Relaxed structures: AgLiCl2

Films of AgLiCl2 with (10-10) faces were cut to different thicknesses. Each has the bulk's composition, and bare surfaces. Indices refer to the conventional cell of the ordered crystal (R-3m). The in-plane lattice was held at the bulk's, and all atoms relaxed.

The (10-10) surface of AgLiCl2 (R-3m), 4.3 Å film, relaxed in PBEsol (VASP):
16
Lattice="3.7205 0 0 0 18.4667 0 0 0 16.2263" pbc="T T F"
Cl 0 2.906 6.242
Cl 1.86 15.167 6.412
Cl 0 11.331 6.867
Li 1.86 12.87 6.95
Li 1.86 17.413 7.25
Ag 1.86 4.091 7.543
Cl 1.86 6.858 7.713
Ag 1.86 9.49 7.918
Ag 0 15.132 8.308
Cl 0 17.765 8.514
Ag 0 2.064 8.683
Li 0 7.21 8.976
Li 0 11.752 9.276
Cl 1.86 13.291 9.359
Cl 0 9.455 9.814
Cl 1.86 3.25 9.985

The (10-10) surface of AgLiCl2 (R-3m), 5.4 Å film, relaxed in PBEsol (VASP):
20
Lattice="3.7205 0 0 0 18.4667 0 0 0 17.3018" pbc="T T F"
Cl 1.86 4.665 6.359
Ag 1.86 2.222 6.623
Cl 1.86 8.055 6.651
Cl 0 0.523 6.911
Li 0 6.617 7.034
Li 1.86 13.469 7.24
Cl 1.86 15.756 7.6
Cl 0 12.31 7.845
Ag 0 3.701 8.157
Li 1.86 0 8.651
Ag 1.86 9.233 8.651
Ag 0 14.766 9.145
Cl 0 6.156 9.456
Cl 1.86 2.711 9.702
Li 1.86 4.998 10.062
Li 0 11.849 10.268
Cl 0 17.943 10.391
Cl 1.86 10.412 10.651
Ag 1.86 16.245 10.678
Cl 1.86 13.801 10.943

The (10-10) surface of AgLiCl2 (R-3m), 6.5 Å film, relaxed in PBEsol (VASP):
24
Lattice="3.7205 0 0 0 18.4667 0 0 0 18.3772" pbc="T T F"
Cl 1.86 16.239 6.081
Cl 1.86 6.987 6.243
Cl 0 10.713 7.074
Cl 0 1.092 7.388
Li 0 6.173 7.413
Li 1.86 12.013 7.409
Ag 0 15.204 7.413
Li 1.86 17.88 7.655
Ag 1.86 8.797 7.895
Ag 1.86 2.256 8.674
Cl 1.86 4.738 8.783
Cl 1.86 13.781 8.779
Cl 0 7.573 9.594
Cl 0 16.996 9.598
Ag 0 10.055 9.703
Ag 0 3.515 10.482
Li 0 12.898 10.722
Li 0 0.298 10.969
Li 1.86 6.138 10.964
Cl 1.86 11.219 10.989
Ag 1.86 15.574 10.964
Cl 1.86 1.598 11.303
Cl 0 5.324 12.135
Cl 0 14.539 12.296
